Relaxed structures: Ti3W3Al2C4

One point defect at a time was put into Ti3W3Al2C4: Ti vacancy (6-fold site); W vacancy (3-fold site). The perfect cell has 48 atoms. Its lattice was held, and the atoms relaxed.

A neutral Ti vacancy (6-fold site) in Ti3W3Al2C4 (P-3m1), 48-atom cell, relaxed in PBE:
{"group": "P-3m1", "cell": {"a": 6.053, "c": 18.741}, "sites": [["Al", "2c", 0, 0, 0.2506], ["Al", "6i", 0.0037, 0.5018, 0.2508], ["C", "2d", "1/3", "2/3", 0.0697], ["C", "2d", "1/3", "2/3", 0.432], ["C", "6i", 0.1668, 0.3337, 0.9302], ["C", "6i", 0.1675, 0.3351, 0.5694], ["Ti", "2d", "1/3", "2/3", 0.8701], ["Ti", "3f", 0, 0.5, 0.5], ["Ti", "6i", 0.1667, 0.3334, 0.1295], ["W", "1a", 0, 0, 0], ["W", "2d", "1/3", "2/3", 0.6359], ["W", "3e", 0, 0.5, 0], ["W", "6i", 0.1647, 0.3294, 0.3689]]}

A neutral W vacancy (3-fold site) in Ti3W3Al2C4 (P-3m1), 48-atom cell, relaxed in PBE:
{"group": "P3m1", "cell": {"a": 6.053, "c": 18.741}, "sites": [["Al", "1a", 0, 0, 0.2513], ["Al", "1a", 0, 0, 0.7462], ["Al", "3d", 0.0106, 0.5053, 0.7467], ["Al", "3d", 0.5003, 0.0006, 0.2512], ["C", "1b", "1/3", "2/3", 0.0696], ["C", "1b", "1/3", "2/3", 0.4331], ["C", "1c", "2/3", "1/3", 0.5709], ["C", "1c", "2/3", "1/3", 0.9298], ["C", "3d", 0.1651, 0.3303, 0.571], ["C", "3d", 0.1667, 0.3335, 0.9291], ["C", "3d", 0.3331, 0.1666, 0.0693], ["C", "3d", 0.3341, 0.167, 0.4331], ["Ti", "1a", 0, 0, 0.496], ["Ti", "1b", "1/3", "2/3", 0.8688], ["Ti", "1c", "2/3", "1/3", 0.1293], ["Ti", "3d", 0.0011, 0.5005, 0.5034], ["Ti", "3d", 0.1667, 0.3335, 0.1294], ["Ti", "3d", 0.3334, 0.1667, 0.8702], ["W", "1a", 0, 0, 0.9996], ["W", "1c", "2/3", "1/3", 0.3694], ["W", "3d", 0.0006, 0.5003, 0.9993], ["W", "3d", 0.1669, 0.3338, 0.3683], ["W", "3d", 0.3233, 0.1617, 0.6298]]}
